BaMoSe4 (I41/a)

This crystal was built from BaMoO4 (I41/a) by replacing O by Se.

Method
PBEsol: plane-wave DFT (VASP), gave the structure
HSE06@PBE: hybrid DFT (GPAW), at the PBEsol geometry
PET-OMAD-S: machine-learned potential, relaxed for itself

Computing times, on virtual CPUs of a shared AMD EPYC server
Method | k-points | One run
PBEsol (VASP) | 4×4×4 | not given
HSE06@PBE (GPAW) | 2×2×2 | 3.1 min on 4 CPUs
PET-OMAD-S | n/a | under 1 s on 1 CPU
One run is the wall time to compute the 12-atom cell from scratch, at fixed geometry with those k-points, plus any analysis of its bands, orbitals and charges, which differs between methods.

A machine-learned potential finds that this structure, once disturbed, distorts and gains at least 14 meV per atom.

Structure
Tetragonal, I41/a (No. 88, origin choice 1), with a = 6.571 Å, c = 17.085 Å
Se 16f (0.268, 0.103, 0.0782)
Mo 4a (0, 0, 0)
Ba 4b (0, 0, 1/2)

Ba has 8 Se at 3.30 to 3.38 Å; Mo has 4 Se at 2.31 Å.

Properties
Property | Method and value
Band gap (eV) | PBEsol gives 0.46, HSE06@PBE gives 1.21
Formation energy (eV/atom) | PBEsol gives −0.766
Volume per atom (Å³) | PBEsol gives 30.73, PET-OMAD-S gives 30.45
Harmonic-mean electron mass (m_e) | PBEsol gives 1.116
Harmonic-mean hole mass (m_e) | PBEsol gives 0.79
Highest TO phonon at Γ (cm⁻¹) | PBEsol gives 353, PET-OMAD-S gives 358

In PBEsol the gap is indirect; the valence edge is mainly Se p; the conduction edge is mainly Mo d. mBJ in the program VASP has no result, as it failed a test of convergence.

Stability
At 0 K, PBEsol finds it unstable, with imaginary vibration at the zone centre (down to 30i cm⁻¹).